Relaxed structures: Ga4PAsSb2

A uniaxial stress strained Ga4PAsSb2 along [010]. Positive strain is tensile. Indices refer to the conventional cell of the ordered crystal (Pmm2). On the tetragonal axes of the simpler crystal in which P and As aren't told apart, [010] is of the type <100>. The atoms and the rest of the lattice relaxed, so that the only stress is the imposed one.

Ga4PAsSb2 (Pmm2), relaxed in HSE06 (our DFT code):
{"group": "Pmm2", "cell": {"a": 4.141, "b": 8.284, "c": 5.858}, "sites": [["As", "1a", 0, 0, 0.2496], ["Ga", "1c", 0.5, 0, 0.4864], ["Ga", "1d", 0.5, 0.5, 0.4711], ["Ga", "2g", 0, 0.2574, 0.0214], ["P", "1b", 0, 0.5, 0.2502], ["Sb", "2h", 0.5, 0.2536, 0.75]]}

Ga4PAsSb2 (Pmm2), relaxed in LDA (VASP):
{"group": "Pmm2", "cell": {"a": 4.089, "b": 8.183, "c": 5.779}, "sites": [["As", "1a", 0, 0, 0.2494], ["Ga", "1c", 0.5, 0, 0.4861], ["Ga", "1d", 0.5, 0.5, 0.4699], ["Ga", "2g", 0, 0.2575, 0.0223], ["P", "1b", 0, 0.5, 0.2503], ["Sb", "2h", 0.5, 0.2538, 0.7499]]}

Ga4PAsSb2 (Pmm2), relaxed in vdW-DF3-opt2 (Quantum ESPRESSO):
{"group": "Pmm2", "cell": {"a": 4.151, "b": 8.317, "c": 5.871}, "sites": [["As", "1a", 0, 0, 0.249], ["Ga", "1c", 0.5, 0, 0.4869], ["Ga", "1d", 0.5, 0.5, 0.4707], ["Ga", "2g", 0, 0.2581, 0.0218], ["P", "1b", 0, 0.5, 0.2503], ["Sb", "2h", 0.5, 0.2538, 0.7497]]}

Ga4PAsSb2 (Pmm2), relaxed in AM05 (SIESTA):
{"group": "Pmm2", "cell": {"a": 4.157, "b": 8.319, "c": 5.873}, "sites": [["As", "1a", 0, 0, 0.2494], ["Ga", "1c", 0.5, 0, 0.4869], ["Ga", "1d", 0.5, 0.5, 0.4709], ["Ga", "2g", 0, 0.2578, 0.0213], ["P", "1b", 0, 0.5, 0.2503], ["Sb", "2h", 0.5, 0.2538, 0.7499]]}

Ga4PAsSb2 (Pmm2), -1.5% uniaxial strain along [010], relaxed in HSE06 (our DFT code):
{"group": "Pmm2", "cell": {"a": 4.142, "b": 8.16, "c": 5.894}, "sites": [["As", "1a", 0, 0, 0.2506], ["Ga", "1c", 0.5, 0, 0.4854], ["Ga", "1d", 0.5, 0.5, 0.47], ["Ga", "2g", 0, 0.2573, 0.0204], ["P", "1b", 0, 0.5, 0.251], ["Sb", "2h", 0.5, 0.2537, 0.7511]]}

Ga4PAsSb2 (Pmm2), -1.5% uniaxial strain along [010], relaxed in PBEsol (our DFT code):
{"group": "Pmm2", "cell": {"a": 4.131, "b": 8.134, "c": 5.864}, "sites": [["As", "1a", 0, 0, 0.2507], ["Ga", "1c", 0.5, 0, 0.4846], ["Ga", "1d", 0.5, 0.5, 0.4683], ["Ga", "2g", 0, 0.2576, 0.0209], ["P", "1b", 0, 0.5, 0.2515], ["Sb", "2h", 0.5, 0.254, 0.7515]]}

Ga4PAsSb2 (Pmm2), -1.5% uniaxial strain along [010], relaxed in r2SCAN (our DFT code):
{"group": "Pmm2", "cell": {"a": 4.136, "b": 8.147, "c": 5.883}, "sites": [["As", "1a", 0, 0, 0.2506], ["Ga", "1c", 0.5, 0, 0.4851], ["Ga", "1d", 0.5, 0.5, 0.4699], ["Ga", "2g", 0, 0.2573, 0.0206], ["P", "1b", 0, 0.5, 0.2509], ["Sb", "2h", 0.5, 0.2536, 0.7511]]}

Ga4PAsSb2 (Pmm2), -1.5% uniaxial strain along [010], relaxed in LDA (VASP):
{"group": "Pmm2", "cell": {"a": 4.097, "b": 8.061, "c": 5.815}, "sites": [["As", "1a", 0, 0, 0.2508], ["Ga", "1c", 0.5, 0, 0.4846], ["Ga", "1d", 0.5, 0.5, 0.468], ["Ga", "2g", 0, 0.2575, 0.0209], ["P", "1b", 0, 0.5, 0.2514], ["Sb", "2h", 0.5, 0.2541, 0.7516]]}

Ga4PAsSb2 (Pmm2), -1.5% uniaxial strain along [010], relaxed in vdW-DF3-opt2 (Quantum ESPRESSO):
{"group": "Pmm2", "cell": {"a": 4.167, "b": 8.193, "c": 5.904}, "sites": [["As", "1a", 0, 0, 0.2507], ["Ga", "1c", 0.5, 0, 0.4851], ["Ga", "1d", 0.5, 0.5, 0.4685], ["Ga", "2g", 0, 0.2582, 0.0201], ["P", "1b", 0, 0.5, 0.2517], ["Sb", "2h", 0.5, 0.2542, 0.7519]]}

Ga4PAsSb2 (Pmm2), -0.75% uniaxial strain along [010], relaxed in HSE06 (our DFT code):
{"group": "Pmm2", "cell": {"a": 4.142, "b": 8.222, "c": 5.876}, "sites": [["As", "1a", 0, 0, 0.2501], ["Ga", "1c", 0.5, 0, 0.4859], ["Ga", "1d", 0.5, 0.5, 0.4705], ["Ga", "2g", 0, 0.2573, 0.0209], ["P", "1b", 0, 0.5, 0.2506], ["Sb", "2h", 0.5, 0.2537, 0.7506]]}

Ga4PAsSb2 (Pmm2), -0.75% uniaxial strain along [010], relaxed in PBEsol (our DFT code):
{"group": "Pmm2", "cell": {"a": 4.129, "b": 8.196, "c": 5.845}, "sites": [["As", "1a", 0, 0, 0.2501], ["Ga", "1c", 0.5, 0, 0.4852], ["Ga", "1d", 0.5, 0.5, 0.4691], ["Ga", "2g", 0, 0.2576, 0.0215], ["P", "1b", 0, 0.5, 0.251], ["Sb", "2h", 0.5, 0.2539, 0.7508]]}

Ga4PAsSb2 (Pmm2), -0.75% uniaxial strain along [010], relaxed in r2SCAN (our DFT code):
{"group": "Pmm2", "cell": {"a": 4.135, "b": 8.209, "c": 5.865}, "sites": [["As", "1a", 0, 0, 0.2501], ["Ga", "1c", 0.5, 0, 0.4856], ["Ga", "1d", 0.5, 0.5, 0.4704], ["Ga", "2g", 0, 0.2573, 0.0211], ["P", "1b", 0, 0.5, 0.2505], ["Sb", "2h", 0.5, 0.2536, 0.7506]]}

Ga4PAsSb2 (Pmm2), -0.75% uniaxial strain along [010], relaxed in LDA (VASP):
{"group": "Pmm2", "cell": {"a": 4.092, "b": 8.122, "c": 5.797}, "sites": [["As", "1a", 0, 0, 0.2501], ["Ga", "1c", 0.5, 0, 0.4854], ["Ga", "1d", 0.5, 0.5, 0.469], ["Ga", "2g", 0, 0.2575, 0.0216], ["P", "1b", 0, 0.5, 0.2508], ["Sb", "2h", 0.5, 0.2539, 0.7507]]}

Ga4PAsSb2 (Pmm2), -0.75% uniaxial strain along [010], relaxed in vdW-DF3-opt2 (Quantum ESPRESSO):
{"group": "Pmm2", "cell": {"a": 4.159, "b": 8.255, "c": 5.886}, "sites": [["As", "1a", 0, 0, 0.2499], ["Ga", "1c", 0.5, 0, 0.4859], ["Ga", "1d", 0.5, 0.5, 0.4698], ["Ga", "2g", 0, 0.2581, 0.0208], ["P", "1b", 0, 0.5, 0.2511], ["Sb", "2h", 0.5, 0.254, 0.7508]]}

Ga4PAsSb2 (Pmm2), +0.75% uniaxial strain along [010], relaxed in HSE06 (our DFT code):
{"group": "Pmm2", "cell": {"a": 4.14, "b": 8.346, "c": 5.84}, "sites": [["As", "1a", 0, 0, 0.2491], ["Ga", "1c", 0.5, 0, 0.4869], ["Ga", "1d", 0.5, 0.5, 0.4717], ["Ga", "2g", 0, 0.2574, 0.0218], ["P", "1b", 0, 0.5, 0.2498], ["Sb", "2h", 0.5, 0.2535, 0.7494]]}

Ga4PAsSb2 (Pmm2), +0.75% uniaxial strain along [010], relaxed in PBEsol (our DFT code):
{"group": "Pmm2", "cell": {"a": 4.12, "b": 8.32, "c": 5.812}, "sites": [["As", "1a", 0, 0, 0.2486], ["Ga", "1c", 0.5, 0, 0.4868], ["Ga", "1d", 0.5, 0.5, 0.4707], ["Ga", "2g", 0, 0.2577, 0.0231], ["P", "1b", 0, 0.5, 0.2497], ["Sb", "2h", 0.5, 0.2537, 0.749]]}

Ga4PAsSb2 (Pmm2), +0.75% uniaxial strain along [010], relaxed in r2SCAN (our DFT code):
{"group": "Pmm2", "cell": {"a": 4.134, "b": 8.333, "c": 5.829}, "sites": [["As", "1a", 0, 0, 0.2491], ["Ga", "1c", 0.5, 0, 0.4866], ["Ga", "1d", 0.5, 0.5, 0.4715], ["Ga", "2g", 0, 0.2575, 0.022], ["P", "1b", 0, 0.5, 0.2498], ["Sb", "2h", 0.5, 0.2535, 0.7494]]}

Ga4PAsSb2 (Pmm2), +0.75% uniaxial strain along [010], relaxed in LDA (VASP):
{"group": "Pmm2", "cell": {"a": 4.086, "b": 8.245, "c": 5.762}, "sites": [["As", "1a", 0, 0, 0.2487], ["Ga", "1c", 0.5, 0, 0.4868], ["Ga", "1d", 0.5, 0.5, 0.4706], ["Ga", "2g", 0, 0.2575, 0.023], ["P", "1b", 0, 0.5, 0.2497], ["Sb", "2h", 0.5, 0.2537, 0.7491]]}

Ga4PAsSb2 (Pmm2), +0.75% uniaxial strain along [010], relaxed in vdW-DF3-opt2 (Quantum ESPRESSO):
{"group": "Pmm2", "cell": {"a": 4.149, "b": 8.38, "c": 5.853}, "sites": [["As", "1a", 0, 0, 0.2484], ["Ga", "1c", 0.5, 0, 0.4875], ["Ga", "1d", 0.5, 0.5, 0.4714], ["Ga", "2g", 0, 0.2581, 0.0224], ["P", "1b", 0, 0.5, 0.2499], ["Sb", "2h", 0.5, 0.2538, 0.749]]}

Ga4PAsSb2 (Pmm2), +1.5% uniaxial strain along [010], relaxed in HSE06 (our DFT code):
{"group": "Pmm2", "cell": {"a": 4.14, "b": 8.408, "c": 5.822}, "sites": [["As", "1a", 0, 0, 0.2486], ["Ga", "1c", 0.5, 0, 0.4874], ["Ga", "1d", 0.5, 0.5, 0.4723], ["Ga", "2g", 0, 0.2575, 0.0223], ["P", "1b", 0, 0.5, 0.2494], ["Sb", "2h", 0.5, 0.2535, 0.7488]]}

Ga4PAsSb2 (Pmm2), +1.5% uniaxial strain along [010], relaxed in PBEsol (our DFT code):
{"group": "Pmm2", "cell": {"a": 4.119, "b": 8.382, "c": 5.793}, "sites": [["As", "1a", 0, 0, 0.248], ["Ga", "1c", 0.5, 0, 0.4873], ["Ga", "1d", 0.5, 0.5, 0.4714], ["Ga", "2g", 0, 0.2578, 0.0236], ["P", "1b", 0, 0.5, 0.2493], ["Sb", "2h", 0.5, 0.2536, 0.7484]]}

Ga4PAsSb2 (Pmm2), +1.5% uniaxial strain along [010], relaxed in r2SCAN (our DFT code):
{"group": "Pmm2", "cell": {"a": 4.134, "b": 8.395, "c": 5.81}, "sites": [["As", "1a", 0, 0, 0.2486], ["Ga", "1c", 0.5, 0, 0.4871], ["Ga", "1d", 0.5, 0.5, 0.4721], ["Ga", "2g", 0, 0.2575, 0.0225], ["P", "1b", 0, 0.5, 0.2494], ["Sb", "2h", 0.5, 0.2534, 0.7489]]}

Ga4PAsSb2 (Pmm2), +1.5% uniaxial strain along [010], relaxed in LDA (VASP):
{"group": "Pmm2", "cell": {"a": 4.082, "b": 8.306, "c": 5.745}, "sites": [["As", "1a", 0, 0, 0.248], ["Ga", "1c", 0.5, 0, 0.4874], ["Ga", "1d", 0.5, 0.5, 0.4712], ["Ga", "2g", 0, 0.2576, 0.0238], ["P", "1b", 0, 0.5, 0.2492], ["Sb", "2h", 0.5, 0.2536, 0.7483]]}

Ga4PAsSb2 (Pmm2), +1.5% uniaxial strain along [010], relaxed in vdW-DF3-opt2 (Quantum ESPRESSO):
{"group": "Pmm2", "cell": {"a": 4.146, "b": 8.443, "c": 5.837}, "sites": [["As", "1a", 0, 0, 0.2477], ["Ga", "1c", 0.5, 0, 0.4881], ["Ga", "1d", 0.5, 0.5, 0.472], ["Ga", "2g", 0, 0.2582, 0.0232], ["P", "1b", 0, 0.5, 0.2494], ["Sb", "2h", 0.5, 0.2537, 0.7482]]}

Ga4PAsSb2 (Pmm2), +1.5% uniaxial strain along [010], relaxed in AM05 (SIESTA):
{"group": "Pmm2", "cell": {"a": 4.153, "b": 8.444, "c": 5.843}, "sites": [["As", "1a", 0, 0, 0.2481], ["Ga", "1c", 0.5, 0, 0.488], ["Ga", "1d", 0.5, 0.5, 0.472], ["Ga", "2g", 0, 0.2579, 0.0228], ["P", "1b", 0, 0.5, 0.2494], ["Sb", "2h", 0.5, 0.2537, 0.7485]]}

Ga4PAsSb2 (Pmm2), +1.5% uniaxial strain along [010], other dimensions held, relaxed in HSE06 (our DFT code):
{"group": "Pmm2", "cell": {"a": 4.141, "b": 8.408, "c": 5.858}, "sites": [["As", "1a", 0, 0, 0.2488], ["Ga", "1c", 0.5, 0, 0.4875], ["Ga", "1d", 0.5, 0.5, 0.4723], ["Ga", "2g", 0, 0.2575, 0.0221], ["P", "1b", 0, 0.5, 0.2494], ["Sb", "2h", 0.5, 0.2535, 0.7489]]}

Ga4PAsSb2 (Pmm2), +1.5% uniaxial strain along [010], other dimensions held, relaxed in PBEsol (our DFT code):
{"group": "Pmm2", "cell": {"a": 4.122, "b": 8.382, "c": 5.83}, "sites": [["As", "1a", 0, 0, 0.2482], ["Ga", "1c", 0.5, 0, 0.4874], ["Ga", "1d", 0.5, 0.5, 0.4714], ["Ga", "2g", 0, 0.2578, 0.0234], ["P", "1b", 0, 0.5, 0.2493], ["Sb", "2h", 0.5, 0.2536, 0.7485]]}

Ga4PAsSb2 (Pmm2), +1.5% uniaxial strain along [010], other dimensions held, relaxed in r2SCAN (our DFT code):
{"group": "Pmm2", "cell": {"a": 4.135, "b": 8.395, "c": 5.847}, "sites": [["As", "1a", 0, 0, 0.2488], ["Ga", "1c", 0.5, 0, 0.4872], ["Ga", "1d", 0.5, 0.5, 0.4722], ["Ga", "2g", 0, 0.2575, 0.0223], ["P", "1b", 0, 0.5, 0.2494], ["Sb", "2h", 0.5, 0.2534, 0.7489]]}

Ga4PAsSb2 (Pmm2), +1.5% uniaxial strain along [010], other dimensions held, relaxed in LDA (VASP):
{"group": "Pmm2", "cell": {"a": 4.089, "b": 8.306, "c": 5.779}, "sites": [["As", "1a", 0, 0, 0.2483], ["Ga", "1c", 0.5, 0, 0.4874], ["Ga", "1d", 0.5, 0.5, 0.4712], ["Ga", "2g", 0, 0.2576, 0.0235], ["P", "1b", 0, 0.5, 0.2492], ["Sb", "2h", 0.5, 0.2536, 0.7485]]}

Ga4PAsSb2 (Pmm2), +1.5% uniaxial strain along [010], other dimensions held, relaxed in vdW-DF3-opt2 (Quantum ESPRESSO):
{"group": "Pmm2", "cell": {"a": 4.151, "b": 8.443, "c": 5.872}, "sites": [["As", "1a", 0, 0, 0.2478], ["Ga", "1c", 0.5, 0, 0.4882], ["Ga", "1d", 0.5, 0.5, 0.4722], ["Ga", "2g", 0, 0.2583, 0.0231], ["P", "1b", 0, 0.5, 0.2495], ["Sb", "2h", 0.5, 0.2537, 0.7482]]}
